Relaxed structures: BaScGeF

Biaxial strain was applied to BaScGeF in the (110) plane. Positive strain is tensile. The atoms and the rest of the lattice relaxed, so that the only stress is the imposed one.

BaScGeF (P4/nmm), relaxed in BEEF-vdW (VASP):
{"group": "P4/nmm", "origin": 2, "cell": {"a": 4.694, "c": 9.454}, "sites": [["Ba", "2c", 0.25, 0.25, 0.6479], ["F", "2b", 0.25, 0.75, 0.5], ["Ge", "2c", 0.25, 0.25, 0.1496], ["Sc", "2a", 0.25, 0.75, 0]]}

BaScGeF (P4/nmm), relaxed in WC (GPAW):
{"group": "P4/nmm", "origin": 2, "cell": {"a": 4.637, "c": 9.157}, "sites": [["Ba", "2c", 0.25, 0.25, 0.6447], ["F", "2b", 0.25, 0.75, 0.5], ["Ge", "2c", 0.25, 0.25, 0.1516], ["Sc", "2a", 0.25, 0.75, 0]]}

BaScGeF (P4/nmm), relaxed in r2SCAN+D3(BJ) (our DFT code):
{"group": "P4/nmm", "origin": 2, "cell": {"a": 4.651, "c": 9.208}, "sites": [["Ba", "2c", 0.25, 0.25, 0.6431], ["F", "2b", 0.25, 0.75, 0.5], ["Ge", "2c", 0.25, 0.25, 0.1517], ["Sc", "2a", 0.25, 0.75, 0]]}

BaScGeF (P4/nmm), -1% biaxial strain in the (110) plane, relaxed in r2SCAN (our DFT code):
{"group": "Cmme", "cell": {"a": 6.537, "b": 6.645, "c": 9.207}, "sites": [["Ba", "4g", 0, 0.25, 0.3571], ["F", "4b", 0.25, 0, 0.5], ["Ge", "4g", 0, 0.25, 0.8488], ["Sc", "4a", 0.25, 0, 0]]}

BaScGeF (P4/nmm), -1% biaxial strain in the (110) plane, relaxed in PBEsol (our DFT code):
{"group": "Cmme", "cell": {"a": 6.484, "b": 6.592, "c": 9.021}, "sites": [["Ba", "4g", 0, 0.25, 0.3564], ["F", "4b", 0.25, 0, 0.5], ["Ge", "4g", 0, 0.25, 0.8461], ["Sc", "4a", 0.25, 0, 0]]}

BaScGeF (P4/nmm), -1% biaxial strain in the (110) plane, relaxed in BEEF-vdW (VASP):
{"group": "Cmme", "cell": {"a": 6.572, "b": 6.679, "c": 9.358}, "sites": [["Ba", "4g", 0, 0.25, 0.3521], ["F", "4b", 0.25, 0, 0.5], ["Ge", "4g", 0, 0.25, 0.8493], ["Sc", "4a", 0.25, 0, 0]]}

BaScGeF (P4/nmm), -1% biaxial strain in the (110) plane, relaxed in WC (GPAW):
{"group": "Cmme", "cell": {"a": 6.492, "b": 6.6, "c": 9.066}, "sites": [["Ba", "4g", 0, 0.25, 0.3553], ["F", "4b", 0.25, 0, 0.5], ["Ge", "4g", 0, 0.25, 0.8471], ["Sc", "4a", 0.25, 0, 0]]}

BaScGeF (P4/nmm), +1% biaxial strain in the (110) plane, relaxed in r2SCAN (our DFT code):
{"group": "Cmme", "cell": {"a": 6.562, "b": 6.669, "c": 9.393}, "sites": [["Ba", "4g", 0, 0.25, 0.6429], ["F", "4b", 0.25, 0, 0.5], ["Ge", "4g", 0, 0.25, 0.1488], ["Sc", "4a", 0.25, 0, 0]]}

BaScGeF (P4/nmm), +1% biaxial strain in the (110) plane, relaxed in PBEsol (our DFT code):
{"group": "Cmme", "cell": {"a": 6.509, "b": 6.615, "c": 9.203}, "sites": [["Ba", "4g", 0, 0.25, 0.6435], ["F", "4b", 0.25, 0, 0.5], ["Ge", "4g", 0, 0.25, 0.1513], ["Sc", "4a", 0.25, 0, 0]]}

BaScGeF (P4/nmm), +1% biaxial strain in the (110) plane, relaxed in BEEF-vdW (VASP):
{"group": "Cmme", "cell": {"a": 6.6, "b": 6.705, "c": 9.547}, "sites": [["Ba", "4g", 0, 0.25, 0.6478], ["F", "4b", 0.25, 0, 0.5], ["Ge", "4g", 0, 0.25, 0.1483], ["Sc", "4a", 0.25, 0, 0]]}

BaScGeF (P4/nmm), +1% biaxial strain in the (110) plane, relaxed in WC (GPAW):
{"group": "Cmme", "cell": {"a": 6.517, "b": 6.623, "c": 9.249}, "sites": [["Ba", "4g", 0, 0.25, 0.6446], ["F", "4b", 0.25, 0, 0.5], ["Ge", "4g", 0, 0.25, 0.1503], ["Sc", "4a", 0.25, 0, 0]]}

BaScGeF (P4/nmm), +2% biaxial strain in the (110) plane, relaxed in r2SCAN (our DFT code):
{"group": "Cmme", "cell": {"a": 6.524, "b": 6.735, "c": 9.486}, "sites": [["Ba", "4g", 0, 0.25, 0.6427], ["F", "4b", 0.25, 0, 0.5], ["Ge", "4g", 0, 0.25, 0.1475], ["Sc", "4a", 0.25, 0, 0]]}

BaScGeF (P4/nmm), +2% biaxial strain in the (110) plane, relaxed in PBEsol (our DFT code):
{"group": "Cmme", "cell": {"a": 6.47, "b": 6.681, "c": 9.294}, "sites": [["Ba", "4g", 0, 0.25, 0.6434], ["F", "4b", 0.25, 0, 0.5], ["Ge", "4g", 0, 0.25, 0.15], ["Sc", "4a", 0.25, 0, 0]]}

BaScGeF (P4/nmm), +2% biaxial strain in the (110) plane, relaxed in BEEF-vdW (VASP):
{"group": "Cmme", "cell": {"a": 6.563, "b": 6.771, "c": 9.642}, "sites": [["Ba", "4g", 0, 0.25, 0.6475], ["F", "4b", 0.25, 0, 0.5], ["Ge", "4g", 0, 0.25, 0.1471], ["Sc", "4a", 0.25, 0, 0]]}

BaScGeF (P4/nmm), +2% biaxial strain in the (110) plane, relaxed in WC (GPAW):
{"group": "Cmme", "cell": {"a": 6.477, "b": 6.689, "c": 9.341}, "sites": [["Ba", "4g", 0, 0.25, 0.6445], ["F", "4b", 0.25, 0, 0.5], ["Ge", "4g", 0, 0.25, 0.149], ["Sc", "4a", 0.25, 0, 0]]}

BaScGeF (P4/nmm), +2% biaxial strain in the (110) plane, relaxed in r2SCAN+D3(BJ) (our DFT code):
{"group": "Cmme", "cell": {"a": 6.498, "b": 6.71, "c": 9.393}, "sites": [["Ba", "4g", 0, 0.25, 0.643], ["F", "4b", 0.25, 0, 0.5], ["Ge", "4g", 0, 0.25, 0.1492], ["Sc", "4a", 0.25, 0, 0]]}

BaScGeF (P4/nmm), +2% biaxial strain in the (110) plane, other dimensions held, relaxed in r2SCAN (our DFT code):
{"group": "Cmme", "cell": {"a": 6.603, "b": 6.735, "c": 9.486}, "sites": [["Ba", "4g", 0, 0.25, 0.6422], ["F", "4b", 0.25, 0, 0.5], ["Ge", "4g", 0, 0.25, 0.146], ["Sc", "4a", 0.25, 0, 0]]}

BaScGeF (P4/nmm), +2% biaxial strain in the (110) plane, other dimensions held, relaxed in PBEsol (our DFT code):
{"group": "Cmme", "cell": {"a": 6.55, "b": 6.681, "c": 9.294}, "sites": [["Ba", "4g", 0, 0.25, 0.6428], ["F", "4b", 0.25, 0, 0.5], ["Ge", "4g", 0, 0.25, 0.1484], ["Sc", "4a", 0.25, 0, 0]]}

BaScGeF (P4/nmm), +2% biaxial strain in the (110) plane, other dimensions held, relaxed in BEEF-vdW (VASP):
{"group": "Cmme", "cell": {"a": 6.638, "b": 6.771, "c": 9.642}, "sites": [["Ba", "4g", 0, 0.25, 0.6471], ["F", "4b", 0.25, 0, 0.5], ["Ge", "4g", 0, 0.25, 0.1457], ["Sc", "4a", 0.25, 0, 0]]}

BaScGeF (P4/nmm), +2% biaxial strain in the (110) plane, other dimensions held, relaxed in WC (GPAW):
{"group": "Cmme", "cell": {"a": 6.558, "b": 6.689, "c": 9.341}, "sites": [["Ba", "4g", 0, 0.25, 0.6439], ["F", "4b", 0.25, 0, 0.5], ["Ge", "4g", 0, 0.25, 0.1474], ["Sc", "4a", 0.25, 0, 0]]}
